Relaxed structures: PbCdTe2

Films of PbCdTe2 with (11-20) faces were cut to different thicknesses. Each has the bulk's composition, and bare surfaces. Indices refer to the conventional cell of the ordered crystal (R-3m). On the cubic axes of the simpler crystal in which Cd and Pb aren't told apart, (11-20) is of the type {110}. The in-plane lattice was held at the bulk's, and all atoms relaxed.

PbCdTe2 (R-3m), relaxed in PBE (GPAW):
{"group": "R-3m", "cell": {"a": 4.48, "c": 21.871}, "sites": [["Cd", "3a", 0, 0, 0], ["Pb", "3b", 0, 0, 0.5], ["Te", "6c", 0, 0, 0.2573]]}

The (11-20) surface of PbCdTe2 (R-3m), 4.5 Å film, relaxed in PBE (GPAW):
8
Lattice="7.7323 -0.0008 0 -2.5965 7.3148 0 0 0 15.2464" pbc="T T F"
Te 1.181 2.169 6.381
Te 3.955 5.145 6.381
Pb 3.866 0 6.65
Cd -1.298 3.657 7.522
Cd 0 0 7.724
Pb 2.568 3.657 8.596
Te 5.253 1.488 8.866
Te -0.118 5.826 8.866

The (11-20) surface of PbCdTe2 (R-3m), 6.7 Å film, relaxed in PBE (GPAW):
12
Lattice="7.7323 -0.0008 0 -2.5965 7.3148 0 0 0 17.4929" pbc="T T F"
Pb 3.866 0 6.462
Te 0.864 1.896 6.525
Te 4.272 5.418 6.525
Cd -1.298 3.657 6.825
Cd 0 0 8.746
Te 5.035 1.596 8.746
Pb 2.568 3.657 8.746
Te 0.1 5.718 8.746
Cd -1.298 3.657 10.668
Pb 3.866 0 11.031
Te 0.864 1.896 10.968
Te 4.272 5.418 10.968

The (11-20) surface of PbCdTe2 (R-3m), 9.0 Å film, relaxed in PBE (GPAW):
16
Lattice="7.7323 -0.0008 0 -2.5965 7.3148 0 0 0 19.7393" pbc="T T F"
Te 1.135 2.164 6.024
Te 4.001 5.15 6.024
Pb 3.866 0 6.351
Cd -1.298 3.657 7.051
Cd 0 0 7.377
Pb 2.568 3.657 8.318
Te 5.255 1.537 8.531
Te -0.12 5.777 8.531
Te 1.179 2.12 11.209
Te 3.957 5.194 11.209
Pb 3.866 0 11.421
Cd -1.298 3.657 12.362
Cd 0 0 12.688
Pb 2.568 3.657 13.389
Te 5.299 1.493 13.715
Te -0.163 5.821 13.715
